Tetragonal VNi3AlGa from first principles

This crystal was built from TaNi3Al2 (P4/mmm) by making a 1 + 1 superlattice of Al and Ga (100) planes, then rearranging the Ga and Al atoms into a pattern of space group P4mm, then replacing Ta by V.

Method
We optimised the atoms and lattice with plane-wave PBEsol in VASP, keeping the symmetry. For comparison we relaxed it with the machine-learned potential PET-OMat-S.

Computing times, on virtual CPUs of a shared Intel Xeon server
Method | k-points | One run
PBEsol (VASP) | 14×14×4 | 2.1 min on 1 CPU
RPA@r2SCAN (VASP) | n/a | 2.5 h on 16 CPUs
PET-OMat-S | n/a | under 1 s on 1 CPU
One run is the wall time to compute the 6-atom cell from scratch, at fixed geometry with those k-points, plus any analysis of its bands, orbitals and charges, which differs between methods. The RPA's time for a cell covers about twenty starts of its program, on the primitive cell and several k-meshes, which count as one run.

The properties listed below are for a state with no moment on Ni. Optical values are for the mean permittivity over polarisations, from direct transitions, broadened by 0.1 eV or more, and lack excitons, local fields and phonons. They have a k-mesh of their own (24×24×8), which can leave them a few per cent off. Free electrons have Gaussian fillings of 0.2 eV here, and an assumed damping of 0.1 eV. In tests on known metals, the reflectance of orange or red light was typically 5 points off, but up to 30 in coloured ones such as copper and gold. In tests on known crystals, the index and extinction at 193 nm were typically 0.1 off, and at times 0.6. The density of states is a broadened average over interpolated bands, and can be 20% or more from the value at the Fermi level itself.

Structure
The crystal is tetragonal (P4mm). Its primitive cell in JSON:
{"lattice_angstrom": [[0.0, 0.0, 2.6791], [2.6791, 0.0, 0.0], [0.0, 9.8, 0.0]], "species": ["Ga", "Al", "Ni", "Ni", "Ni", "V"], "fractional": [[0.0, 0.0, 0.6659], [0.0, 0.0, 0.3368], [0.5, 0.5, 0.4997], [0.5, 0.5, 0.8308], [0.5, 0.5, 0.175], [0.0, 0.0, 0.0027]]}

Properties
Property | Method and value
Formation energy (eV/atom) | PBEsol gives −0.401, PET-OMat-S gives −0.371
Volume per atom (Å³) | PBEsol gives 11.72, PET-OMat-S gives 12.11
Reflectance at 589 nm (%) | PBEsol gives 53.6
Refractive index at 589 nm | PBEsol gives 2.97
Extinction coefficient at 193 nm | PBEsol gives 2.64
Bulk modulus (GPa) | PET-OMat-S gives 171
Density of states at E_F (states/eV per atom) | PBEsol gives 0.82

It has no band gap in PBEsol, and the states at the Fermi level are mainly Ni d and V d.

Stability
At 0 K, PET-OMat-S finds no imaginary vibration at the zone centre. The RPA's numerical error is about 5 meV per atom in a crystal with a clear gap and 15 in one without, or at times three times that, so it doesn't resolve smaller differences. Its formation energies count from magnetic elements whose own energies can be 0.1 to 0.2 eV per atom off. In RPA@r2SCAN (VASP), at the PBEsol geometry and so with some strain energy, this crystal's formation energy from the elements is −0.358 eV/atom.